Relaxed structures: CaCo2SiSb

Biaxial strain was applied to CaCo2SiSb in the (001) plane. Positive strain is tensile. Indices refer to the conventional cell of the ordered crystal (I4mm). The atoms and the rest of the lattice relaxed, so that the only stress is the imposed one.

CaCo2SiSb (I4mm), relaxed in PBEsol:
{"group": "I4mm", "cell": {"a": 3.961, "c": 10.626}, "sites": [["Ca", "2a", 0, 0, 0.0132], ["Co", "4b", 0, 0.5, 0.2349], ["Sb", "2a", 0, 0, 0.3743], ["Si", "2a", 0, 0, 0.638]]}

CaCo2SiSb (I4mm), relaxed in HSE06:
{"group": "I4mm", "cell": {"a": 3.961, "c": 10.691}, "sites": [["Ca", "2a", 0, 0, 0.0146], ["Co", "4b", 0, 0.5, 0.2346], ["Sb", "2a", 0, 0, 0.3724], ["Si", "2a", 0, 0, 0.6391]]}

CaCo2SiSb (I4mm), -2.4% biaxial strain in the (001) plane, relaxed in r2SCAN:
{"group": "I4mm", "cell": {"a": 3.88, "c": 11.081}, "sites": [["Ca", "2a", 0, 0, 0.0157], ["Co", "4b", 0, 0.5, 0.2342], ["Sb", "2a", 0, 0, 0.373], ["Si", "2a", 0, 0, 0.6382]]}

CaCo2SiSb (I4mm), -2.4% biaxial strain in the (001) plane, relaxed in PBEsol:
{"group": "I4mm", "cell": {"a": 3.866, "c": 10.918}, "sites": [["Ca", "2a", 0, 0, 0.0152], ["Co", "4b", 0, 0.5, 0.2346], ["Sb", "2a", 0, 0, 0.3747], ["Si", "2a", 0, 0, 0.6362]]}

CaCo2SiSb (I4mm), -2.4% biaxial strain in the (001) plane, relaxed in HSE06:
{"group": "I4mm", "cell": {"a": 3.868, "c": 10.953}, "sites": [["Ca", "2a", 0, 0, 0.0162], ["Co", "4b", 0, 0.5, 0.2341], ["Sb", "2a", 0, 0, 0.372], ["Si", "2a", 0, 0, 0.6388]]}

CaCo2SiSb (I4mm), -1.2% biaxial strain in the (001) plane, relaxed in r2SCAN:
{"group": "I4mm", "cell": {"a": 3.927, "c": 10.918}, "sites": [["Ca", "2a", 0, 0, 0.0147], ["Co", "4b", 0, 0.5, 0.2345], ["Sb", "2a", 0, 0, 0.3732], ["Si", "2a", 0, 0, 0.6384]]}

CaCo2SiSb (I4mm), -1.2% biaxial strain in the (001) plane, relaxed in PBEsol:
{"group": "I4mm", "cell": {"a": 3.913, "c": 10.768}, "sites": [["Ca", "2a", 0, 0, 0.0142], ["Co", "4b", 0, 0.5, 0.2348], ["Sb", "2a", 0, 0, 0.3746], ["Si", "2a", 0, 0, 0.637]]}

CaCo2SiSb (I4mm), -1.2% biaxial strain in the (001) plane, relaxed in HSE06:
{"group": "I4mm", "cell": {"a": 3.915, "c": 10.813}, "sites": [["Ca", "2a", 0, 0, 0.0154], ["Co", "4b", 0, 0.5, 0.2344], ["Sb", "2a", 0, 0, 0.3723], ["Si", "2a", 0, 0, 0.6389]]}

CaCo2SiSb (I4mm), +1.2% biaxial strain in the (001) plane, relaxed in r2SCAN:
{"group": "I4mm", "cell": {"a": 4.023, "c": 10.63}, "sites": [["Ca", "2a", 0, 0, 0.0127], ["Co", "4b", 0, 0.5, 0.2349], ["Sb", "2a", 0, 0, 0.3728], ["Si", "2a", 0, 0, 0.6399]]}

CaCo2SiSb (I4mm), +1.2% biaxial strain in the (001) plane, relaxed in PBEsol:
{"group": "I4mm", "cell": {"a": 4.009, "c": 10.49}, "sites": [["Ca", "2a", 0, 0, 0.0121], ["Co", "4b", 0, 0.5, 0.2351], ["Sb", "2a", 0, 0, 0.3738], ["Si", "2a", 0, 0, 0.6392]]}

CaCo2SiSb (I4mm), +1.2% biaxial strain in the (001) plane, relaxed in HSE06:
{"group": "I4mm", "cell": {"a": 4.01, "c": 10.568}, "sites": [["Ca", "2a", 0, 0, 0.0137], ["Co", "4b", 0, 0.5, 0.2348], ["Sb", "2a", 0, 0, 0.3725], ["Si", "2a", 0, 0, 0.6395]]}

CaCo2SiSb (I4mm), +2.4% biaxial strain in the (001) plane, relaxed in r2SCAN:
{"group": "I4mm", "cell": {"a": 4.07, "c": 10.507}, "sites": [["Ca", "2a", 0, 0, 0.0116], ["Co", "4b", 0, 0.5, 0.2352], ["Sb", "2a", 0, 0, 0.3723], ["Si", "2a", 0, 0, 0.641]]}

CaCo2SiSb (I4mm), +2.4% biaxial strain in the (001) plane, relaxed in PBEsol:
{"group": "I4mm", "cell": {"a": 4.056, "c": 10.363}, "sites": [["Ca", "2a", 0, 0, 0.0108], ["Co", "4b", 0, 0.5, 0.2354], ["Sb", "2a", 0, 0, 0.3732], ["Si", "2a", 0, 0, 0.6406]]}

CaCo2SiSb (I4mm), +2.4% biaxial strain in the (001) plane, relaxed in HSE06:
{"group": "I4mm", "cell": {"a": 4.058, "c": 10.465}, "sites": [["Ca", "2a", 0, 0, 0.0127], ["Co", "4b", 0, 0.5, 0.235], ["Sb", "2a", 0, 0, 0.3725], ["Si", "2a", 0, 0, 0.64]]}

CaCo2SiSb (I4mm), +2.4% biaxial strain in the (001) plane, other dimensions held, relaxed in r2SCAN:
{"group": "I4mm", "cell": {"a": 4.07, "c": 10.77}, "sites": [["Ca", "2a", 0, 0, 0.0131], ["Co", "4b", 0, 0.5, 0.2346], ["Sb", "2a", 0, 0, 0.3707], ["Si", "2a", 0, 0, 0.6422]]}

CaCo2SiSb (I4mm), +2.4% biaxial strain in the (001) plane, other dimensions held, relaxed in PBEsol:
{"group": "I4mm", "cell": {"a": 4.056, "c": 10.626}, "sites": [["Ca", "2a", 0, 0, 0.0126], ["Co", "4b", 0, 0.5, 0.2349], ["Sb", "2a", 0, 0, 0.3718], ["Si", "2a", 0, 0, 0.6413]]}

CaCo2SiSb (I4mm), +2.4% biaxial strain in the (001) plane, other dimensions held, relaxed in HSE06:
{"group": "I4mm", "cell": {"a": 4.058, "c": 10.688}, "sites": [["Ca", "2a", 0, 0, 0.0143], ["Co", "4b", 0, 0.5, 0.2345], ["Sb", "2a", 0, 0, 0.3709], ["Si", "2a", 0, 0, 0.6412]]}
